Mn3Co6In2Sb (P-3m1)

This crystal was derived from Mn3Co6Ga2Sb (P-3m1; itself made from Co2MnGa by substitution) by replacing Ga by In.

Our DFT code relaxed the cell in PBE, with our DFT code's soft PAW datasets, plane waves to 420 eV, Gaussian smearing of 0.1 eV. That geometry also served for r2SCAN (VASP). A copy was also relaxed with the machine-learned potential PET-OMat-S.

Computing times, on virtual CPUs of a shared Intel Xeon (Granite Rapids) server
Method | k-points | One run
PBE (our DFT code) | 10×10×4 | 1.8 min on 6 CPUs
r2SCAN (VASP) | 10×10×4 | not given
PET-OMat-S | n/a | under 1 s on 1 CPU
One run is the wall time to compute the 12-atom cell from scratch, at fixed geometry with those k-points, plus any analysis of its bands, orbitals and charges, which differs between methods.

The formation energy's elemental references include antiferromagnetic fcc Mn. Bulk Mn3Co6In2Sb was computed with parallel spins. At its relaxed geometry under PBE, one antiparallel start ends about 35 meV per magnetic atom higher, and no other order was tried.

{"space_group": "P-3m1 (No. 164)", "abc_angstrom": [4.231, 4.231, 10.37], "angles": [90, 90, 120], "sites": [["Mn", "2d", 0.6667, 0.3333, 0.1718], ["Mn", "1b", 0, 0, 0.5], ["Co", "2d", 0.3333, 0.6667, 0.0786], ["Co", "2c", 0, 0, 0.2448], ["Co", "2d", 0.6667, 0.3333, 0.4171], ["In", "2d", 0.3333, 0.6667, 0.3328], ["Sb", "1a", 0, 0, 0]]}

Property | PBE | PET-OMat-S | r2SCAN
Formation energy (eV/atom) | −0.001 | −0.027 | n/a
Spin moment per atom (μB) | 1.20 | n/a | 1.36
Volume per atom (Å³) | 13.39 | 13.36 | n/a
Bulk modulus (GPa) | n/a | 155 | n/a

It has no band gap in PBE, and the states at the Fermi level are mainly Co d and Mn d.

At 0 K, PET-OMat-S finds no imaginary vibration in a supercell of 48 atoms.